Computed properties of Lu2PtO2 (I4/mmm)

This crystal was built from La2PtO2 (I4/mmm) by replacing La by Lu.

The geometry is from r2SCAN (VASP, 520 eV cutoff) under symmetry constraints. Values from PBEsol (VASP) and the machine-learned potential SevenNet-l3i5 follow a separate relaxation.

Computing times, on virtual CPUs of a shared Intel Xeon server
Method | k-points | One run
r2SCAN (VASP) | 9×9×9 | not given
r2SCAN (GPAW) | 9×9×9 | 9.2 min on 8 CPUs
PBEsol (VASP) | 9×9×9 | not given
MS2 (VASP) | 9×9×9 | not given
TASK (VASP) | 9×9×9 | not given
HSE06 (VASP) | 8×8×8 | not given
SevenNet-l3i5 | n/a | under 1 s on 1 CPU
One run is the wall time to compute the 5-atom cell from scratch, at fixed geometry with those k-points, plus any analysis of its bands, orbitals and charges, which differs between methods. HSE06 (VASP) takes its exact exchange from every second k-point along each axis.

A machine-learned potential finds that this structure, once disturbed, distorts and gains at least 10 meV per atom. The density of states is a broadened average over interpolated bands, and can be 20% or more from the value at the Fermi level itself.

{"space_group": "I4/mmm (No. 139)", "abc_angstrom": [3.687, 3.687, 11.912], "angles": [90, 90, 90], "sites": [["O", "4d", 0, 0.5, 0.25], ["Lu", "4e", 0, 0, 0.3452], ["Pt", "2a", 0, 0, 0]]}

Formation energy (eV/atom): r2SCAN gives −2.785, PBEsol gives −2.551, SevenNet-l3i5 gives −2.610
Volume per atom (Å³): r2SCAN gives 16.20, PBEsol gives 15.81, SevenNet-l3i5 gives 16.25
Bulk modulus (GPa): SevenNet-l3i5 gives 81
Density of states at E_F (states/eV per atom): r2SCAN gives 0.02, PBEsol gives 0.03
Highest phonon at Γ (cm⁻¹): PBEsol gives 603, SevenNet-l3i5 gives 561

It has no band gap in r2SCAN, and the states at the Fermi level are mainly Pt d and Pt s. It has none in HSE06 either. With 12×12×12 k-points in place of 9×9×9, r2SCAN gives a density of states at E_F of 0.06 states/eV per atom.

At 0 K, PBEsol finds no imaginary vibration at the zone centre, though SevenNet-l3i5 finds it unstable, with imaginary vibration in a supercell of 40 atoms (down to 60i cm⁻¹).